Relaxed structures: Mn3N2

A uniaxial stress strained Mn3N2 along [001]. Positive strain is tensile. The atoms and the rest of the lattice relaxed, so that the only stress is the imposed one.

Mn3N2 (I4/mmm), -3% uniaxial strain along [001], spin-polarized, not the ground state, relaxed in PBEsol (VASP):
{"group": "I4/mmm", "cell": {"a": 2.83, "c": 11.508}, "sites": [["Mn", "2a", 0, 0, 0], ["Mn", "4e", 0, 0, 0.3328], ["N", "4e", 0, 0, 0.1604]]}

Mn3N2 (I4/mmm), -1.5% uniaxial strain along [001], spin-polarized, not the ground state, relaxed in PBEsol (VASP):
{"group": "I4/mmm", "cell": {"a": 2.808, "c": 11.686}, "sites": [["Mn", "2a", 0, 0, 0], ["Mn", "4e", 0, 0, 0.3223], ["N", "4e", 0, 0, 0.1575]]}

Mn3N2 (I4/mmm), +1.5% uniaxial strain along [001], spin-polarized, not the ground state, relaxed in PBEsol (VASP):
{"group": "I4/mmm", "cell": {"a": 2.785, "c": 12.042}, "sites": [["Mn", "2a", 0, 0, 0], ["Mn", "4e", 0, 0, 0.3204], ["N", "4e", 0, 0, 0.1559]]}

Mn3N2 (I4/mmm), +3% uniaxial strain along [001], spin-polarized, not the ground state, relaxed in PBEsol (VASP):
{"group": "I4/mmm", "cell": {"a": 2.773, "c": 12.22}, "sites": [["Mn", "2a", 0, 0, 0], ["Mn", "4e", 0, 0, 0.3199], ["N", "4e", 0, 0, 0.1551]]}

Mn3N2 (I4/mmm), +3% uniaxial strain along [001], other dimensions held, spin-polarized, not the ground state, relaxed in PBEsol (VASP):
{"group": "I4/mmm", "cell": {"a": 2.796, "c": 12.22}, "sites": [["Mn", "2a", 0, 0, 0], ["Mn", "4e", 0, 0, 0.3196], ["N", "4e", 0, 0, 0.1555]]}
